Relaxed structures: Sr2CuO3

In Sr2CuO3, one Cu atom in 5 was replaced by Mg, Si or Pt. All runs used one cell of 30 atoms, in which the atoms and the lattice relaxed.

Mg substituting for Cu in Sr2CuO3 (Immm), 1 in 5, relaxed in r2SCAN:
{"group": "C2/m", "cell": {"a": 11.206, "b": 12.702, "c": 8.028, "beta": 130.11}, "sites": [["Cu", "4i", 0.0991, 0.5, 0.4009], ["Cu", "4i", 0.2002, 0, 0.8036], ["Mg", "2a", 0, 0, 0], ["O", "2c", 0, 0, 0.5], ["O", "4g", 0, 0.1589, 0], ["O", "4i", 0.0992, 0.5, 0.8942], ["O", "4i", 0.2004, 0, 0.3006], ["O", "8j", 0.0983, 0.3451, 0.3984], ["O", "8j", 0.2004, 0.1521, 0.8032], ["Sr", "4g", 0, 0.3534, 0], ["Sr", "8j", 0.1022, 0.1473, 0.403], ["Sr", "8j", 0.1986, 0.3508, 0.7973]]}

Mg substituting for Cu in Sr2CuO3 (Immm), 1 in 5, relaxed in PBEsol:
{"group": "C2/m", "cell": {"a": 11.132, "b": 12.598, "c": 7.977, "beta": 129.99}, "sites": [["Cu", "4i", 0.0991, 0.5, 0.4012], ["Cu", "4i", 0.1999, 0, 0.8036], ["Mg", "2a", 0, 0, 0], ["O", "2c", 0, 0, 0.5], ["O", "4g", 0, 0.1599, 0], ["O", "4i", 0.0995, 0.5, 0.8938], ["O", "4i", 0.2011, 0, 0.3017], ["O", "8j", 0.0982, 0.3446, 0.3982], ["O", "8j", 0.2003, 0.1525, 0.8032], ["Sr", "4g", 0, 0.3538, 0], ["Sr", "8j", 0.1023, 0.1474, 0.4031], ["Sr", "8j", 0.1986, 0.3507, 0.7973]]}

Si substituting for Cu in Sr2CuO3 (Immm), 1 in 5, relaxed in r2SCAN:
{"group": "C2/m", "cell": {"a": 11.202, "b": 12.469, "c": 8.051, "beta": 128.32}, "sites": [["Cu", "4i", 0.0949, 0.5, 0.3894], ["Cu", "4i", 0.193, 0, 0.7951], ["O", "2c", 0, 0, 0.5], ["O", "4g", 0, 0.1407, 0], ["O", "4i", 0.1125, 0.5, 0.9233], ["O", "4i", 0.1635, 0, 0.2448], ["O", "8j", 0.1045, 0.3466, 0.4039], ["O", "8j", 0.1929, 0.1585, 0.7957], ["Si", "2a", 0, 0, 0], ["Sr", "4g", 0, 0.3545, 0], ["Sr", "8j", 0.1062, 0.1477, 0.4123], ["Sr", "8j", 0.1917, 0.3543, 0.7946]]}

Si substituting for Cu in Sr2CuO3 (Immm), 1 in 5, relaxed in PBEsol:
{"group": "C2/m", "cell": {"a": 11.125, "b": 12.375, "c": 7.995, "beta": 128.29}, "sites": [["Cu", "4i", 0.0952, 0.5, 0.3902], ["Cu", "4i", 0.1929, 0, 0.7963], ["O", "2c", 0, 0, 0.5], ["O", "4g", 0, 0.1421, 0], ["O", "4i", 0.111, 0.5, 0.9213], ["O", "4i", 0.1657, 0, 0.2479], ["O", "8j", 0.1046, 0.3462, 0.4042], ["O", "8j", 0.1929, 0.1586, 0.7963], ["Si", "2a", 0, 0, 0], ["Sr", "4g", 0, 0.3544, 0], ["Sr", "8j", 0.1062, 0.1476, 0.4123], ["Sr", "8j", 0.1918, 0.3541, 0.7946]]}

Pt substituting for Cu in Sr2CuO3 (Immm), 1 in 5, relaxed in r2SCAN:
{"group": "C2/m", "cell": {"a": 11.271, "b": 12.637, "c": 8.067, "beta": 130.26}, "sites": [["Cu", "4i", 0.0935, 0.5, 0.3923], ["Cu", "4i", 0.1988, 0, 0.8002], ["O", "2c", 0, 0, 0.5], ["O", "4g", 0, 0.1625, 0], ["O", "4i", 0.1041, 0.5, 0.9043], ["O", "4i", 0.2059, 0, 0.3085], ["O", "8j", 0.0959, 0.3458, 0.3952], ["O", "8j", 0.2002, 0.1531, 0.7997], ["Pt", "2a", 0, 0, 0], ["Sr", "4g", 0, 0.3543, 0], ["Sr", "8j", 0.1002, 0.1465, 0.4008], ["Sr", "8j", 0.2003, 0.3525, 0.8003]]}

Pt substituting for Cu in Sr2CuO3 (Immm), 1 in 5, relaxed in PBEsol:
{"group": "C2/m", "cell": {"a": 11.198, "b": 12.526, "c": 8.016, "beta": 130.17}, "sites": [["Cu", "4i", 0.0938, 0.5, 0.393], ["Cu", "4i", 0.1985, 0, 0.8002], ["O", "2c", 0, 0, 0.5], ["O", "4g", 0, 0.1629, 0], ["O", "4i", 0.1041, 0.5, 0.904], ["O", "4i", 0.2056, 0, 0.3082], ["O", "8j", 0.0959, 0.3454, 0.3953], ["O", "8j", 0.2001, 0.1536, 0.7997], ["Pt", "2a", 0, 0, 0], ["Sr", "4g", 0, 0.3544, 0], ["Sr", "8j", 0.1002, 0.1466, 0.4009], ["Sr", "8j", 0.2002, 0.3525, 0.8003]]}
